Relaxed structures: NiAl5

In NiAl5, every Ni atom was replaced by Ti or Cu. Each began in the structure of NiAl5, and the atoms and the lattice relaxed within its symmetry.

NiAl5 (C2/m), relaxed in r2SCAN (VASP):
{"group": "C2/m", "cell": {"a": 4.704, "b": 8.269, "c": 4.73, "beta": 109.36}, "sites": [["Al", "2a", 0, 0, 0], ["Al", "4g", 0, 0.3394, 0], ["Al", "4h", 0, 0.1667, 0.5], ["Ni", "2d", 0, 0.5, 0.5]]}

NiAl5 (C2/m), relaxed in PBEsol (VASP):
{"group": "C2/m", "cell": {"a": 4.717, "b": 8.308, "c": 4.742, "beta": 109.43}, "sites": [["Al", "2a", 0, 0, 0], ["Al", "4g", 0, 0.34, 0], ["Al", "4h", 0, 0.1667, 0.5], ["Ni", "2d", 0, 0.5, 0.5]]}

NiAl5 (C2/m), relaxed in LDA (GPAW):
{"group": "C2/m", "cell": {"a": 4.673, "b": 8.236, "c": 4.699, "beta": 109.45}, "sites": [["Al", "2a", 0, 0, 0], ["Al", "4g", 0, 0.3402, 0], ["Al", "4h", 0, 0.1666, 0.5], ["Ni", "2d", 0, 0.5, 0.5]]}

TiAl5 (C2/m), relaxed in LDA (GPAW):
{"group": "C2/m", "cell": {"a": 4.98, "b": 8.432, "c": 4.794, "beta": 111.1}, "sites": [["Al", "2a", 0, 0, 0], ["Al", "4g", 0, 0.3374, 0], ["Al", "4h", 0, 0.1651, 0.5], ["Ti", "2d", 0, 0.5, 0.5]]}

CuAl5 (C2/m), relaxed in PBEsol (VASP):
{"group": "C2/m", "cell": {"a": 4.835, "b": 8.407, "c": 4.769, "beta": 109.12}, "sites": [["Al", "2a", 0, 0, 0], ["Al", "4g", 0, 0.3387, 0], ["Al", "4h", 0, 0.1667, 0.5], ["Cu", "2d", 0, 0.5, 0.5]]}

CuAl5 (C2/m), relaxed in LDA (GPAW):
{"group": "C2/m", "cell": {"a": 4.793, "b": 8.333, "c": 4.729, "beta": 109.15}, "sites": [["Al", "2a", 0, 0, 0], ["Al", "4g", 0, 0.3389, 0], ["Al", "4h", 0, 0.1668, 0.5], ["Cu", "2d", 0, 0.5, 0.5]]}

TiAl5 (C2/m), held on the lattice of NiAl5, relaxed in r2SCAN (VASP):
{"group": "C2/m", "cell": {"a": 4.704, "b": 8.268, "c": 4.73, "beta": 109.35}, "sites": [["Al", "2a", 0, 0, 0], ["Al", "4g", 0, 0.3347, 0], ["Al", "4h", 0, 0.1662, 0.5], ["Ti", "2d", 0, 0.5, 0.5]]}

TiAl5 (C2/m), held on the lattice of NiAl5, relaxed in PBEsol (VASP):
{"group": "C2/m", "cell": {"a": 4.717, "b": 8.308, "c": 4.742, "beta": 109.43}, "sites": [["Al", "2a", 0, 0, 0], ["Al", "4g", 0, 0.3358, 0], ["Al", "4h", 0, 0.1663, 0.5], ["Ti", "2d", 0, 0.5, 0.5]]}

TiAl5 (C2/m), held on the lattice of NiAl5, relaxed in LDA (GPAW):
{"group": "C2/m", "cell": {"a": 4.674, "b": 8.235, "c": 4.7, "beta": 109.46}, "sites": [["Al", "2a", 0, 0, 0], ["Al", "4g", 0, 0.3359, 0], ["Al", "4h", 0, 0.1663, 0.5], ["Ti", "2d", 0, 0.5, 0.5]]}
